Relaxed structures: SiGe

Shear strain was applied to SiGe between [11-20] and [1-100]. The strain is the decrease of the right angle between them, in hundredths of a radian. Only the atoms relaxed in the strained cells.

SiGe (P63mc), relaxed in PBE (GPAW):
{"group": "P6_3mc", "cell": {"a": 3.95, "c": 19.593}, "sites": [["Ge", "2b", "1/3", "2/3", 0.3102], ["Ge", "2b", "1/3", "2/3", 0.5219], ["Ge", "2b", "1/3", "2/3", 0.8556], ["Si", "2b", "1/3", "2/3", 0.1855], ["Si", "2b", "1/3", "2/3", 0.6469], ["Si", "2b", "1/3", "2/3", 0.9799]]}

SiGe (P63mc), +1.5% shear strain between [11-20] and [1-100], relaxed in PBE (GPAW):
{"group": "P2_1", "cell": {"a": 3.925, "b": 19.593, "c": 3.951, "beta": 119.35}, "sites": [["Ge", "2a", 0.3333, 0.1444, 0.6681], ["Ge", "2a", 0.3333, 0.4781, 0.6679], ["Ge", "2a", 0.3333, 0.6898, 0.6679], ["Si", "2a", 0.3333, 0.0201, 0.6679], ["Si", "2a", 0.3333, 0.8145, 0.6678], ["Si", "2a", 0.3333, 0.3531, 0.6677]]}

SiGe (P63mc), +3% shear strain between [11-20] and [1-100], relaxed in PBE (GPAW):
{"group": "P2_1", "cell": {"a": 3.899, "b": 19.593, "c": 3.951, "beta": 118.71}, "sites": [["Ge", "2a", 0.3328, 0.4781, 0.6693], ["Ge", "2a", 0.3331, 0.6899, 0.6694], ["Ge", "2a", 0.3333, 0.1443, 0.6698], ["Si", "2a", 0.333, 0.3531, 0.6688], ["Si", "2a", 0.3334, 0.8145, 0.6691], ["Si", "2a", 0.3336, 0.02, 0.6692]]}

SiGe (P63mc), +4.5% shear strain between [11-20] and [1-100], relaxed in PBE (GPAW):
{"group": "P2_1", "cell": {"a": 3.874, "b": 19.593, "c": 3.951, "beta": 118.05}, "sites": [["Ge", "2a", 0.3326, 0.478, 0.6704], ["Ge", "2a", 0.3329, 0.69, 0.6708], ["Ge", "2a", 0.3332, 0.1443, 0.6714], ["Si", "2a", 0.3327, 0.3531, 0.6697], ["Si", "2a", 0.3333, 0.8146, 0.6703], ["Si", "2a", 0.3335, 0.02, 0.6707]]}
